Relaxed structures: CdMo23Ir8

A second Cd atom was put on Mo sites at different distances from the first, in Cd-doped Mo3Ir. All runs used one cell of 32 atoms, in which the atoms and the lattice relaxed.

CdMo23Ir8 (I-4m2), relaxed in r2SCAN:
{"group": "I-4m2", "cell": {"a": 9.944, "c": 9.993}, "sites": [["Cd", "2a", 0, 0, 0], ["Ir", "8i", 0, 0.2586, 0.8793], ["Ir", "8i", 0, 0.2615, 0.3754], ["Mo", "2b", 0, 0, 0.5], ["Mo", "2c", 0, 0.5, 0.25], ["Mo", "2d", 0, 0.5, 0.75], ["Mo", "4e", 0, 0, 0.263], ["Mo", "4f", 0, 0.5, 0.501], ["Mo", "16j", 0.1246, 0.2433, 0.6261], ["Mo", "16j", 0.1249, 0.2449, 0.1254]]}

CdMo23Ir8 (I-4m2), relaxed in PBEsol:
{"group": "I-4m2", "cell": {"a": 9.886, "c": 9.937}, "sites": [["Cd", "2a", 0, 0, 0], ["Ir", "8i", 0, 0.2569, 0.8786], ["Ir", "8i", 0, 0.2591, 0.3753], ["Mo", "2b", 0, 0, 0.5], ["Mo", "2c", 0, 0.5, 0.25], ["Mo", "2d", 0, 0.5, 0.75], ["Mo", "4e", 0, 0, 0.2622], ["Mo", "4f", 0, 0.5, 0.501], ["Mo", "16j", 0.1246, 0.2446, 0.6261], ["Mo", "16j", 0.1249, 0.2464, 0.1249]]}

CdMo11Ir4 (Immm), close pair, relaxed in r2SCAN:
{"group": "Immm", "cell": {"a": 9.951, "b": 9.966, "c": 10.022}, "sites": [["Cd", "4i", 0, 0, 0.3749], ["Ir", "4g", 0, 0.2599, 0], ["Ir", "4h", 0, 0.2582, 0.5], ["Ir", "8m", 0.2419, 0.5, 0.2471], ["Mo", "4i", 0, 0, 0.1161], ["Mo", "4j", 0, 0.5, 0.1253], ["Mo", "4j", 0, 0.5, 0.3737], ["Mo", "8n", 0.2456, 0.1224, 0], ["Mo", "8n", 0.2467, 0.3728, 0], ["Mo", "16o", 0.1246, 0.2451, 0.252]]}

CdMo11Ir4 (Immm), close pair, relaxed in PBEsol:
{"group": "Immm", "cell": {"a": 9.898, "b": 9.905, "c": 9.962}, "sites": [["Cd", "4i", 0, 0, 0.375], ["Ir", "4g", 0, 0.2567, 0], ["Ir", "4h", 0, 0.2575, 0.5], ["Ir", "8m", 0.2436, 0.5, 0.2475], ["Mo", "4i", 0, 0, 0.1169], ["Mo", "4j", 0, 0.5, 0.1253], ["Mo", "4j", 0, 0.5, 0.3736], ["Mo", "8n", 0.2456, 0.3729, 0], ["Mo", "8n", 0.2468, 0.1227, 0], ["Mo", "16o", 0.1248, 0.2463, 0.2522]]}

CdMo11Ir4 (P1), middle pair, relaxed in r2SCAN:
32
Lattice="-5.0179 -5.0016 4.9707 5.0017 5.018 4.9709 -4.9851 4.985 -4.9543" pbc="T T T"
Cd -3.735 4.992 -2.489
Mo -5.07 2.559 -1.232
Mo -2.503 3.745 0.007
Mo -2.508 6.246 0.005
Mo -7.501 1.236 0.06
Mo -2.459 1.252 0.05
Ir -4.909 5.029 0.076
Ir -0.071 5.046 0.057
Mo -5.044 2.438 1.245
Mo 0.023 2.526 1.241
Mo 0.071 7.503 1.254
Mo -6.132 -0.011 2.433
Ir -2.504 2.52 2.435
Ir -2.507 7.405 2.409
Mo -1.375 -0.051 2.503
Mo -3.753 -0.002 2.538
Ir 2.455 2.589 2.534
Mo -3.753 4.961 2.544
Mo -1.255 4.984 2.547
Mo 1.256 5.026 2.482
Ir 2.474 7.427 2.553
Mo -4.955 -2.458 3.722
Mo -0.001 2.446 3.731
Mo -5.027 2.478 3.734
Mo -2.504 -1.371 4.91
Ir 0.098 5.026 4.886
Cd -2.508 1.25 4.959
Mo 2.518 3.772 5.024
Mo -2.448 3.876 4.997
Mo -0.074 2.586 6.216
Mo -1.261 0.018 7.456
Ir -0.036 0.019 9.883

CdMo11Ir4 (P1), middle pair, relaxed in PBEsol:
32
Lattice="-4.9816 -4.9732 4.9424 4.9731 4.9816 4.9423 -4.9633 4.9634 -4.9337" pbc="T T T"
Cd -3.718 4.966 -2.479
Mo -5.034 2.533 -1.231
Mo -7.458 1.233 0.042
Mo -2.453 1.247 0.037
Mo -2.493 3.725 0.006
Ir -0.067 5.01 0.047
Mo -2.499 6.211 0.003
Ir -4.897 4.996 0.058
Mo -5.008 2.434 1.235
Mo 0.024 2.511 1.233
Mo 0.059 7.453 1.241
Mo -6.1 -0.004 2.427
Ir -2.486 2.503 2.426
Ir -2.49 7.377 2.403
Mo -3.729 -0.001 2.509
Mo -1.359 -0.033 2.476
Ir 2.448 2.563 2.514
Mo -3.733 4.94 2.513
Mo -1.247 4.954 2.521
Mo 1.248 4.996 2.47
Ir 2.464 7.393 2.525
Mo -4.93 -2.451 3.702
Mo 0.006 2.437 3.708
Mo -4.997 2.462 3.708
Mo -2.49 -1.359 4.894
Cd -2.489 1.24 4.93
Ir 0.081 4.986 4.87
Mo 2.505 3.743 4.988
Mo -2.453 3.844 4.952
Mo -0.056 2.556 6.178
Mo -1.247 0.014 7.415
Ir -0.026 0.009 9.835

CdMo11Ir4 (I41/amd), far pair, relaxed in r2SCAN:
{"group": "I4_1/amd", "origin": 2, "cell": {"a": 9.948, "c": 10.039}, "sites": [["Cd", "4a", 0, 0.25, 0.875], ["Ir", "8c", 0, 0, 0], ["Ir", "8d", 0, 0, 0.5], ["Mo", "4b", 0, 0.25, 0.375], ["Mo", "8e", 0, 0.25, 0.1357], ["Mo", "32i", 0.1248, 0.0018, 0.2485]]}

CdMo11Ir4 (I41/amd), far pair, relaxed in PBEsol:
{"group": "I4_1/amd", "origin": 2, "cell": {"a": 9.895, "c": 9.977}, "sites": [["Cd", "4a", 0, 0.25, 0.875], ["Ir", "8c", 0, 0, 0], ["Ir", "8d", 0, 0, 0.5], ["Mo", "4b", 0, 0.25, 0.375], ["Mo", "8e", 0, 0.25, 0.1352], ["Mo", "32i", 0.1249, 0.0022, 0.2486]]}
